Relaxed structures: In2Al5P3As4

In In2Al5P3As4 at 3 GPa, every Al atom was replaced by B or Ga. Each began in the structure of In2Al5P3As4, and the atoms and the lattice relaxed at 3 GPa within its symmetry.

In2B5P3As4 (R3m), at 3 GPa, relaxed in r2SCAN (VASP):
{"group": "R3m", "cell": {"a": 3.29, "c": 69.775}, "sites": [["As", "3a", 0, 0, 0.2476], ["As", "3a", 0, 0, 0.3908], ["As", "3a", 0, 0, 0.5414], ["As", "3a", 0, 0, 0.9538], ["B", "3a", 0, 0, 0.1609], ["B", "3a", 0, 0, 0.2771], ["B", "3a", 0, 0, 0.5709], ["B", "3a", 0, 0, 0.8645], ["B", "3a", 0, 0, 0.9836], ["In", "3a", 0, 0, 0.4348], ["In", "3a", 0, 0, 0.696], ["P", "3a", 0, 0, 0.1331], ["P", "3a", 0, 0, 0.6588], ["P", "3a", 0, 0, 0.8367]]}

In2B5P3As4 (R3m), at 3 GPa, relaxed in PBEsol (VASP):
{"group": "R3m", "cell": {"a": 3.261, "c": 69.591}, "sites": [["As", "3a", 0, 0, 0.2474], ["As", "3a", 0, 0, 0.3934], ["As", "3a", 0, 0, 0.5411], ["As", "3a", 0, 0, 0.9538], ["B", "3a", 0, 0, 0.1605], ["B", "3a", 0, 0, 0.2769], ["B", "3a", 0, 0, 0.5705], ["B", "3a", 0, 0, 0.864], ["B", "3a", 0, 0, 0.9836], ["In", "3a", 0, 0, 0.4351], ["In", "3a", 0, 0, 0.6962], ["P", "3a", 0, 0, 0.1326], ["P", "3a", 0, 0, 0.6587], ["P", "3a", 0, 0, 0.8362]]}

In2Ga5P3As4 (R3m), at 3 GPa, relaxed in r2SCAN (VASP):
{"group": "R3m", "cell": {"a": 3.977, "c": 68.565}, "sites": [["As", "3a", 0, 0, 0.249], ["As", "3a", 0, 0, 0.394], ["As", "3a", 0, 0, 0.5354], ["As", "3a", 0, 0, 0.9627], ["Ga", "3a", 0, 0, 0.1458], ["Ga", "3a", 0, 0, 0.2843], ["Ga", "3a", 0, 0, 0.5707], ["Ga", "3a", 0, 0, 0.857], ["Ga", "3a", 0, 0, 0.998], ["In", "3a", 0, 0, 0.4316], ["In", "3a", 0, 0, 0.7118], ["P", "3a", 0, 0, 0.1119], ["P", "3a", 0, 0, 0.675], ["P", "3a", 0, 0, 0.8229]]}

In2Ga5P3As4 (R3m), at 3 GPa, relaxed in PBEsol (VASP):
{"group": "R3m", "cell": {"a": 3.967, "c": 68.367}, "sites": [["As", "3a", 0, 0, 0.249], ["As", "3a", 0, 0, 0.394], ["As", "3a", 0, 0, 0.5353], ["As", "3a", 0, 0, 0.9627], ["Ga", "3a", 0, 0, 0.1458], ["Ga", "3a", 0, 0, 0.2844], ["Ga", "3a", 0, 0, 0.5706], ["Ga", "3a", 0, 0, 0.8569], ["Ga", "3a", 0, 0, 0.9982], ["In", "3a", 0, 0, 0.4316], ["In", "3a", 0, 0, 0.7118], ["P", "3a", 0, 0, 0.1118], ["P", "3a", 0, 0, 0.6751], ["P", "3a", 0, 0, 0.8228]]}
